Relaxed structures: CsK2Au2

Films of CsK2Au2 with (100) faces were cut to different thicknesses. Each has the bulk's composition, and bare surfaces. Indices refer to the conventional cell of the ordered crystal (Cmc21). The in-plane lattice was held at the bulk's, and all atoms relaxed.

CsK2Au2 (Cmc21), relaxed in PBEsol:
{"group": "Cmc2_1", "cell": {"a": 5.119, "b": 15.356, "c": 9.817}, "sites": [["Au", "4a", 0, 0.263, 0.3041], ["Au", "4a", 0, 0.4321, 0.2018], ["Cs", "4a", 0, 0.0923, 0.9979], ["K", "4a", 0, 0.1866, 0.6168], ["K", "4a", 0, 0.3832, 0.8603]]}

The (100) surface of CsK2Au2 (Cmc21), 5.1 Å film, relaxed in r2SCAN:
20
Lattice="9.9492 0 0 0 15.5442 0 0 0 15.5653" pbc="T T F"
K 9.526 4.218 5.69
K 4.552 11.326 5.69
Cs 4.551 5.784 6.011
Cs 9.525 9.76 6.011
K 5.925 1.068 6.782
K 0.951 14.476 6.782
Au 7.934 6.665 7.258
Au 2.959 8.88 7.258
Au 2.101 3.737 7.719
Au 7.076 11.808 7.719
Au 7.076 4.036 7.847
Au 2.101 11.509 7.847
Au 2.959 1.107 8.307
Au 7.934 14.437 8.307
K 0.951 6.704 8.784
K 5.925 8.84 8.784
Cs 9.525 1.988 9.554
Cs 4.551 13.556 9.554
K 4.552 3.554 9.876
K 9.526 11.99 9.876

The (100) surface of CsK2Au2 (Cmc21), 5.1 Å film, relaxed in PBEsol:
20
Lattice="9.8121 0 0 0 15.3597 0 0 0 15.5653" pbc="T T F"
K 9.43 4.219 5.721
K 4.524 11.141 5.721
Cs 4.489 5.734 6.082
Cs 9.395 9.626 6.082
K 5.808 1.132 6.8
K 0.902 14.227 6.8
Au 7.774 6.636 7.27
Au 2.868 8.723 7.27
Au 2.123 3.641 7.697
Au 7.029 11.719 7.697
Au 7.029 4.039 7.868
Au 2.123 11.321 7.868
Au 2.868 1.044 8.295
Au 7.774 14.316 8.295
K 0.902 6.548 8.766
K 5.808 8.812 8.766
Cs 9.395 1.946 9.483
Cs 4.489 13.414 9.483
K 4.524 3.461 9.844
K 9.43 11.899 9.844

The (100) surface of CsK2Au2 (Cmc21), 7.7 Å film, relaxed in r2SCAN:
30
Lattice="9.9492 0 0 0 15.5442 0 0 0 18.1305" pbc="T T F"
K 4.039 1.551 5.078
K 9.014 13.993 5.078
K 9.245 2.983 6.213
K 4.27 12.561 6.213
Au 6.761 0.463 6.541
Au 1.786 15.081 6.541
Cs 6.113 6.685 6.75
Cs 1.139 8.86 6.75
Au 2.234 2.112 7.667
Au 7.209 13.432 7.667
Cs 9.199 0.658 9.065
K 5.459 2.752 9.065
Au 8.213 4.668 9.065
K 1.698 5.151 9.065
Au 8.76 7.426 9.065
Au 3.785 8.119 9.065
K 6.672 10.393 9.065
Au 3.238 10.876 9.065
K 0.485 12.792 9.065
Cs 4.224 14.886 9.065
Au 2.234 2.112 10.464
Au 7.209 13.432 10.464
Cs 6.113 6.685 11.38
Cs 1.139 8.86 11.38
Au 6.761 0.463 11.59
Au 1.786 15.081 11.59
K 9.245 2.983 11.918
K 4.27 12.561 11.918
K 4.039 1.551 13.053
K 9.014 13.993 13.053

The (100) surface of CsK2Au2 (Cmc21), 7.7 Å film, relaxed in PBEsol:
30
Lattice="9.8121 0 0 0 15.3597 0 0 0 18.1305" pbc="T T F"
K 4.023 1.557 5.163
K 8.929 13.802 5.163
K 9.074 2.945 6.282
K 4.168 12.414 6.282
Au 6.69 0.442 6.568
Au 1.784 14.917 6.568
Cs 6.035 6.611 6.831
Cs 1.129 8.749 6.831
Au 2.166 2.07 7.692
Au 7.072 13.29 7.692
Cs 9.059 0.6 9.065
K 5.391 2.762 9.065
Au 8.107 4.656 9.065
K 1.694 5.093 9.065
Au 8.642 7.359 9.065
Au 3.736 8.001 9.065
K 6.6 10.267 9.065
Au 3.201 10.703 9.065
K 0.485 12.598 9.065
Cs 4.153 14.759 9.065
Au 2.166 2.07 10.438
Au 7.072 13.29 10.438
Cs 6.035 6.611 11.3
Cs 1.129 8.749 11.3
Au 6.69 0.442 11.563
Au 1.784 14.917 11.563
K 9.074 2.945 11.849
K 4.168 12.414 11.849
K 4.023 1.557 12.968
K 8.929 13.802 12.968

The (100) surface of CsK2Au2 (Cmc21), 10.3 Å film, relaxed in r2SCAN:
40
Lattice="9.9492 0 0 0 15.5442 0 0 0 20.6958" pbc="T T F"
K 9.243 4.377 6.067
K 4.269 11.167 6.067
K 5.734 1.689 6.264
K 0.759 13.856 6.264
Cs 4.902 6.245 6.445
Cs 9.877 9.299 6.445
Au 2.368 3.641 6.868
Au 7.342 11.903 6.868
Au 2.713 0.838 7.117
Au 7.688 14.706 7.117
Au 8.079 6.57 8.386
Au 3.105 8.974 8.386
Au 6.925 3.972 8.635
Au 1.95 11.572 8.635
K 1.509 6.119 8.951
K 6.484 9.426 8.951
Cs 9.818 1.509 9.128
Cs 4.843 14.036 9.128
K 3.809 2.774 9.523
K 8.784 12.77 9.523
K 8.784 4.998 11.173
K 3.809 10.546 11.173
Cs 4.843 6.263 11.567
Cs 9.818 9.281 11.567
K 6.484 1.654 11.745
K 1.509 13.891 11.745
Au 1.95 3.8 12.06
Au 6.925 11.744 12.06
Au 3.105 1.202 12.309
Au 8.079 14.342 12.309
Au 7.688 6.934 13.578
Au 2.713 8.61 13.578
Au 7.342 4.131 13.828
Au 2.368 11.413 13.828
Cs 9.877 1.527 14.25
Cs 4.902 14.017 14.25
K 0.759 6.084 14.432
K 5.734 9.461 14.432
K 4.269 3.395 14.629
K 9.243 12.15 14.629

The (100) surface of CsK2Au2 (Cmc21), 10.3 Å film, relaxed in PBEsol:
40
Lattice="9.8121 0 0 0 15.3597 0 0 0 20.6958" pbc="T T F"
K 9.144 4.297 6.134
K 4.238 11.063 6.134
K 5.623 1.703 6.313
K 0.717 13.657 6.313
Cs 4.855 6.186 6.547
Cs 9.761 9.174 6.547
Au 2.399 3.591 6.851
Au 7.305 11.769 6.851
Au 2.622 0.836 7.124
Au 7.528 14.523 7.124
Au 7.96 6.489 8.377
Au 3.054 8.871 8.377
Au 6.841 3.942 8.626
Au 1.935 11.418 8.626
K 1.499 6.026 8.958
K 6.405 9.333 8.958
Cs 9.654 1.457 9.117
Cs 4.748 13.903 9.117
K 3.744 2.738 9.533
K 8.651 12.622 9.533
K 8.651 4.942 11.163
K 3.744 10.417 11.163
Cs 4.748 6.223 11.579
Cs 9.654 9.137 11.579
K 6.405 1.653 11.737
K 1.499 13.706 11.737
Au 1.935 3.738 12.07
Au 6.841 11.621 12.07
Au 3.054 1.191 12.319
Au 7.96 14.168 12.319
Au 7.528 6.844 13.572
Au 2.622 8.516 13.572
Au 7.305 4.089 13.845
Au 2.399 11.27 13.845
Cs 9.761 1.494 14.149
Cs 4.855 13.865 14.149
K 0.717 5.977 14.383
K 5.623 9.383 14.383
K 4.238 3.383 14.561
K 9.144 11.977 14.561
